Relaxed structures: MgZn5O6

In MgZn5O6, every Mg atom was replaced by Ca or Cd. Each began in the structure of MgZn5O6, and the atoms and the lattice relaxed within its symmetry.

CdZn5O6 (R3), relaxed in PBEsol (VASP):
{"group": "R3", "cell": {"a": 5.717, "c": 15.896}, "sites": [["Cd", "3a", 0, 0, 0.8297], ["O", "3a", 0, 0, 0.2901], ["O", "3a", 0, 0, 0.6315], ["O", "3a", 0, 0, 0.9675], ["O", "9b", 0.0331, 0.3382, 0.124], ["Zn", "3a", 0, 0, 0.1648], ["Zn", "3a", 0, 0, 0.5055], ["Zn", "9b", 0.0084, 0.3387, 0.9999]]}

CdZn5O6 (R3), held on the lattice of MgZn5O6, relaxed in PBEsol (VASP):
{"group": "R3", "cell": {"a": 5.616, "c": 15.628}, "sites": [["Cd", "3a", 0, 0, 0.8284], ["O", "3a", 0, 0, 0.2894], ["O", "3a", 0, 0, 0.6332], ["O", "3a", 0, 0, 0.9668], ["O", "9b", 0.0362, 0.3398, 0.1238], ["Zn", "3a", 0, 0, 0.1645], ["Zn", "3a", 0, 0, 0.5077], ["Zn", "9b", 0.0098, 0.3392, 0.9997]]}
